Relaxed structures: GaAlNP

Hydrostatic pressure was applied to GaAlNP. The atoms and the lattice relaxed at each pressure.

GaAlNP (P3m1), relaxed in vdW-DF-cx (Quantum ESPRESSO):
{"group": "P3m1", "cell": {"a": 3.508, "c": 5.83}, "sites": [["Al", "1a", 0, 0, 0.0472], ["Ga", "1b", "1/3", "2/3", 0.4697], ["N", "1a", 0, 0, 0.3714], ["P", "1b", "1/3", "2/3", 0.8716]]}

GaAlNP (P3m1), relaxed in MS-B86bl (VASP):
{"group": "P3m1", "cell": {"a": 3.545, "c": 5.813}, "sites": [["Al", "1a", 0, 0, 0.0447], ["Ga", "1b", "1/3", "2/3", 0.4712], ["N", "1a", 0, 0, 0.3701], ["P", "1b", "1/3", "2/3", 0.874]]}

GaAlNP (P3m1), relaxed in LAK (VASP):
{"group": "P3m1", "cell": {"a": 3.547, "c": 5.818}, "sites": [["Al", "1a", 0, 0, 0.0439], ["Ga", "1b", "1/3", "2/3", 0.4716], ["N", "1a", 0, 0, 0.3683], ["P", "1b", "1/3", "2/3", 0.8762]]}

GaAlNP (P3m1), relaxed in B1WC (VASP):
{"group": "P3m1", "cell": {"a": 3.481, "c": 5.791}, "sites": [["Al", "1a", 0, 0, 0.0479], ["Ga", "1b", "1/3", "2/3", 0.4692], ["N", "1a", 0, 0, 0.3717], ["P", "1b", "1/3", "2/3", 0.8712]]}

GaAlNP (P3m1), relaxed in HSE06 (VASP):
{"group": "P3m1", "cell": {"a": 3.504, "c": 5.809}, "sites": [["Al", "1a", 0, 0, 0.0474], ["Ga", "1b", "1/3", "2/3", 0.469], ["N", "1a", 0, 0, 0.3708], ["P", "1b", "1/3", "2/3", 0.8728]]}

GaAlNP (P3m1), relaxed in LDA (SIESTA):
{"group": "P3m1", "cell": {"a": 3.481, "c": 5.798}, "sites": [["Al", "1a", 0, 0, 0.0474], ["Ga", "1b", "1/3", "2/3", 0.4696], ["N", "1a", 0, 0, 0.3715], ["P", "1b", "1/3", "2/3", 0.8715]]}

GaAlNP (P3m1), at 1.5 GPa, relaxed in r2SCAN (VASP):
{"group": "P3m1", "cell": {"a": 3.498, "c": 5.775}, "sites": [["Al", "1a", 0, 0, 0.0455], ["Ga", "1b", "1/3", "2/3", 0.4709], ["N", "1a", 0, 0, 0.3705], ["P", "1b", "1/3", "2/3", 0.8731]]}

GaAlNP (P3m1), at 1.5 GPa, relaxed in PBEsol (VASP):
{"group": "P3m1", "cell": {"a": 3.481, "c": 5.803}, "sites": [["Al", "1a", 0, 0, 0.0483], ["Ga", "1b", "1/3", "2/3", 0.469], ["N", "1a", 0, 0, 0.3725], ["P", "1b", "1/3", "2/3", 0.8703]]}

GaAlNP (P3m1), at 1.5 GPa, relaxed in vdW-DF-cx (Quantum ESPRESSO):
{"group": "P3m1", "cell": {"a": 3.49, "c": 5.812}, "sites": [["Al", "1a", 0, 0, 0.0475], ["Ga", "1b", "1/3", "2/3", 0.4696], ["N", "1a", 0, 0, 0.3719], ["P", "1b", "1/3", "2/3", 0.871]]}

GaAlNP (P3m1), at 1.5 GPa, relaxed in MS-B86bl (VASP):
{"group": "P3m1", "cell": {"a": 3.525, "c": 5.799}, "sites": [["Al", "1a", 0, 0, 0.0451], ["Ga", "1b", "1/3", "2/3", 0.4712], ["N", "1a", 0, 0, 0.3704], ["P", "1b", "1/3", "2/3", 0.8732]]}

GaAlNP (P3m1), at 1.5 GPa, relaxed in LAK (VASP):
{"group": "P3m1", "cell": {"a": 3.529, "c": 5.805}, "sites": [["Al", "1a", 0, 0, 0.0442], ["Ga", "1b", "1/3", "2/3", 0.4717], ["N", "1a", 0, 0, 0.3686], ["P", "1b", "1/3", "2/3", 0.8755]]}

GaAlNP (P3m1), at 1.5 GPa, relaxed in B1WC (VASP):
{"group": "P3m1", "cell": {"a": 3.465, "c": 5.775}, "sites": [["Al", "1a", 0, 0, 0.0482], ["Ga", "1b", "1/3", "2/3", 0.4692], ["N", "1a", 0, 0, 0.3721], ["P", "1b", "1/3", "2/3", 0.8706]]}

GaAlNP (P3m1), at 1.5 GPa, relaxed in HSE06 (VASP):
{"group": "P3m1", "cell": {"a": 3.487, "c": 5.791}, "sites": [["Al", "1a", 0, 0, 0.0477], ["Ga", "1b", "1/3", "2/3", 0.4689], ["N", "1a", 0, 0, 0.3712], ["P", "1b", "1/3", "2/3", 0.8721]]}

GaAlNP (P3m1), at 1.5 GPa, relaxed in LDA (SIESTA):
{"group": "P3m1", "cell": {"a": 3.463, "c": 5.78}, "sites": [["Al", "1a", 0, 0, 0.0477], ["Ga", "1b", "1/3", "2/3", 0.4695], ["N", "1a", 0, 0, 0.3719], ["P", "1b", "1/3", "2/3", 0.8709]]}

GaAlNP (P3m1), at 3 GPa, relaxed in r2SCAN (VASP):
{"group": "P3m1", "cell": {"a": 3.482, "c": 5.758}, "sites": [["Al", "1a", 0, 0, 0.0458], ["Ga", "1b", "1/3", "2/3", 0.4708], ["N", "1a", 0, 0, 0.3708], ["P", "1b", "1/3", "2/3", 0.8725]]}

GaAlNP (P3m1), at 3 GPa, relaxed in PBEsol (VASP):
{"group": "P3m1", "cell": {"a": 3.464, "c": 5.786}, "sites": [["Al", "1a", 0, 0, 0.0486], ["Ga", "1b", "1/3", "2/3", 0.4689], ["N", "1a", 0, 0, 0.3729], ["P", "1b", "1/3", "2/3", 0.8697]]}

GaAlNP (P3m1), at 3 GPa, relaxed in vdW-DF-cx (Quantum ESPRESSO):
{"group": "P3m1", "cell": {"a": 3.473, "c": 5.794}, "sites": [["Al", "1a", 0, 0, 0.0478], ["Ga", "1b", "1/3", "2/3", 0.4695], ["N", "1a", 0, 0, 0.3723], ["P", "1b", "1/3", "2/3", 0.8703]]}

GaAlNP (P3m1), at 3 GPa, relaxed in MS-B86bl (VASP):
{"group": "P3m1", "cell": {"a": 3.507, "c": 5.784}, "sites": [["Al", "1a", 0, 0, 0.0455], ["Ga", "1b", "1/3", "2/3", 0.4713], ["N", "1a", 0, 0, 0.3707], ["P", "1b", "1/3", "2/3", 0.8725]]}

GaAlNP (P3m1), at 3 GPa, relaxed in LAK (VASP):
{"group": "P3m1", "cell": {"a": 3.511, "c": 5.79}, "sites": [["Al", "1a", 0, 0, 0.0445], ["Ga", "1b", "1/3", "2/3", 0.4716], ["N", "1a", 0, 0, 0.3689], ["P", "1b", "1/3", "2/3", 0.8749]]}

GaAlNP (P3m1), at 3 GPa, relaxed in B1WC (VASP):
{"group": "P3m1", "cell": {"a": 3.45, "c": 5.758}, "sites": [["Al", "1a", 0, 0, 0.0482], ["Ga", "1b", "1/3", "2/3", 0.4692], ["N", "1a", 0, 0, 0.3724], ["P", "1b", "1/3", "2/3", 0.8702]]}

GaAlNP (P3m1), at 3 GPa, relaxed in HSE06 (VASP):
{"group": "P3m1", "cell": {"a": 3.472, "c": 5.772}, "sites": [["Al", "1a", 0, 0, 0.0477], ["Ga", "1b", "1/3", "2/3", 0.469], ["N", "1a", 0, 0, 0.3716], ["P", "1b", "1/3", "2/3", 0.8717]]}

GaAlNP (P3m1), at 3 GPa, relaxed in LDA (SIESTA):
{"group": "P3m1", "cell": {"a": 3.446, "c": 5.763}, "sites": [["Al", "1a", 0, 0, 0.048], ["Ga", "1b", "1/3", "2/3", 0.4694], ["N", "1a", 0, 0, 0.3723], ["P", "1b", "1/3", "2/3", 0.8703]]}

GaAlNP (P3m1), at 4.5 GPa, relaxed in r2SCAN (VASP):
{"group": "P3m1", "cell": {"a": 3.467, "c": 5.742}, "sites": [["Al", "1a", 0, 0, 0.046], ["Ga", "1b", "1/3", "2/3", 0.4708], ["N", "1a", 0, 0, 0.3712], ["P", "1b", "1/3", "2/3", 0.872]]}

GaAlNP (P3m1), at 4.5 GPa, relaxed in PBEsol (VASP):
{"group": "P3m1", "cell": {"a": 3.448, "c": 5.77}, "sites": [["Al", "1a", 0, 0, 0.0489], ["Ga", "1b", "1/3", "2/3", 0.4688], ["N", "1a", 0, 0, 0.3733], ["P", "1b", "1/3", "2/3", 0.8691]]}

GaAlNP (P3m1), at 4.5 GPa, relaxed in vdW-DF-cx (Quantum ESPRESSO):
{"group": "P3m1", "cell": {"a": 3.456, "c": 5.778}, "sites": [["Al", "1a", 0, 0, 0.0481], ["Ga", "1b", "1/3", "2/3", 0.4695], ["N", "1a", 0, 0, 0.3727], ["P", "1b", "1/3", "2/3", 0.8697]]}

GaAlNP (P3m1), at 4.5 GPa, relaxed in MS-B86bl (VASP):
{"group": "P3m1", "cell": {"a": 3.491, "c": 5.769}, "sites": [["Al", "1a", 0, 0, 0.0458], ["Ga", "1b", "1/3", "2/3", 0.4711], ["N", "1a", 0, 0, 0.3711], ["P", "1b", "1/3", "2/3", 0.8719]]}

GaAlNP (P3m1), at 4.5 GPa, relaxed in LAK (VASP):
{"group": "P3m1", "cell": {"a": 3.496, "c": 5.776}, "sites": [["Al", "1a", 0, 0, 0.0447], ["Ga", "1b", "1/3", "2/3", 0.4717], ["N", "1a", 0, 0, 0.3693], ["P", "1b", "1/3", "2/3", 0.8743]]}

GaAlNP (P3m1), at 4.5 GPa, relaxed in B1WC (VASP):
{"group": "P3m1", "cell": {"a": 3.435, "c": 5.743}, "sites": [["Al", "1a", 0, 0, 0.0485], ["Ga", "1b", "1/3", "2/3", 0.4691], ["N", "1a", 0, 0, 0.3727], ["P", "1b", "1/3", "2/3", 0.8697]]}

GaAlNP (P3m1), at 4.5 GPa, relaxed in HSE06 (VASP):
{"group": "P3m1", "cell": {"a": 3.457, "c": 5.756}, "sites": [["Al", "1a", 0, 0, 0.0479], ["Ga", "1b", "1/3", "2/3", 0.4689], ["N", "1a", 0, 0, 0.3719], ["P", "1b", "1/3", "2/3", 0.8712]]}

GaAlNP (P3m1), at 4.5 GPa, relaxed in LDA (SIESTA):
{"group": "P3m1", "cell": {"a": 3.431, "c": 5.747}, "sites": [["Al", "1a", 0, 0, 0.0483], ["Ga", "1b", "1/3", "2/3", 0.4693], ["N", "1a", 0, 0, 0.3726], ["P", "1b", "1/3", "2/3", 0.8698]]}
